Relaxed structures: MnPtNiSn

In MnPtNiSn at 4 GPa, every Ni atom was replaced by Fe, Co, Ru or Pd. Each began in the structure of MnPtNiSn, and the atoms and the lattice relaxed at 4 GPa within its symmetry.

MnPtFeSn (F-43m), at 4 GPa, spin-polarized, relaxed in PBEsol (VASP):
{"group": "F-43m", "cell": {"a": 6.111}, "sites": [["Fe", "4d", 0.25, 0.25, 0.75], ["Mn", "4b", 0, 0, 0.5], ["Pt", "4c", 0.25, 0.25, 0.25], ["Sn", "4a", 0, 0, 0]]}

MnPtCoSn (F-43m), at 4 GPa, spin-polarized, relaxed in PBEsol (VASP):
{"group": "F-43m", "cell": {"a": 6.133}, "sites": [["Co", "4d", 0.25, 0.25, 0.75], ["Mn", "4b", 0, 0, 0.5], ["Pt", "4c", 0.25, 0.25, 0.25], ["Sn", "4a", 0, 0, 0]]}

MnPtRuSn (F-43m), at 4 GPa, spin-polarized, relaxed in PBEsol (VASP):
{"group": "F-43m", "cell": {"a": 6.223}, "sites": [["Mn", "4b", 0, 0, 0.5], ["Pt", "4c", 0.25, 0.25, 0.25], ["Ru", "4d", 0.25, 0.25, 0.75], ["Sn", "4a", 0, 0, 0]]}

MnPtPdSn (F-43m), at 4 GPa, spin-polarized, relaxed in PBEsol (VASP):
{"group": "F-43m", "cell": {"a": 6.291}, "sites": [["Mn", "4b", 0, 0, 0.5], ["Pd", "4d", 0.25, 0.25, 0.75], ["Pt", "4c", 0.25, 0.25, 0.25], ["Sn", "4a", 0, 0, 0]]}
